Pd4Ni4Si3Ge (I4mm)

Pd4Ni4Si3Ge was built from PdPtGe (P4/nmm) by replacing 75% of the Ge by Si in an ordered pattern, then replacing Pt by Ni.

Method
We optimised the atoms and lattice with plane-wave PBEsol in our DFT code, keeping the symmetry. For comparison we relaxed it with the hybrid HSE06 (our DFT code) and the machine-learned potential PET-OMat-S.

Computing times, on virtual CPUs of a shared AMD EPYC server
Method | k-points | One run
PBEsol (our DFT code) | 7×7×7 | 92 s on 1 CPU
MN15-L (VASP) | 7×7×7 | not given
r2SCAN (our DFT code) | 7×7×7 | 72 s on 1 CPU
HISS (our DFT code) | 7×7×7 | 59 s on 12 CPUs
HSE06 (our DFT code) | 7×7×7 | 64 s on 12 CPUs
PET-OMat-S | n/a | 1.2 s on 1 CPU
One run is the wall time to compute the 12-atom cell from scratch, at fixed geometry with those k-points, plus any analysis of its bands, orbitals and charges, which differs between methods.

The properties listed below are for a state with no moment on Ni. HSE06 tends to make a metal's bands too wide and its moments too large, so a GGA is often nearer to measurement. The density of states is a broadened average over interpolated bands, and can be 20% or more from the value at the Fermi level itself.

Properties
Property | Method and value
Formation energy (eV/atom) | PBEsol gives −0.668, HSE06 gives −0.720, PET-OMat-S gives −0.603
Volume per atom (Å³) | PBEsol gives 12.63, HSE06 gives 12.69, PET-OMat-S gives 13.09
Bulk modulus (GPa) | PBEsol gives 203, PET-OMat-S gives 176
Density of states within 0.4 eV of E_F (states/eV per atom) | PBEsol gives 0.19, HSE06 gives 0.12
Shear modulus (GPa) | PBEsol gives 72, PET-OMat-S gives 58
Debye temperature from elasticity (K) | PBEsol gives 408, PET-OMat-S gives 369

It has no band gap in PBEsol. It has none in HISS or HSE06 either.

Stability
At 0 K, PBEsol finds no imaginary vibration at the zone centre.

Structure
data_Pd4Ni4Si3Ge
_symmetry_space_group_name_H-M 'I4mm'
_symmetry_Int_Tables_number 107
_cell_length_a 4.994
_cell_length_b 4.994
_cell_length_c 12.156
_cell_angle_alpha 90
_cell_angle_beta 90
_cell_angle_gamma 90
loop_
_atom_site_label
_atom_site_fract_x
_atom_site_fract_y
_atom_site_fract_z
Si1 0 0.5 0.1286
Si2 0 0 0.3708
Ge1 0 0 0.8727
Pd1 0 0.5 0.4338
Pd2 0 0 0.5672
Pd3 0 0 0.0724
Ni1 0.248 0.248 0.248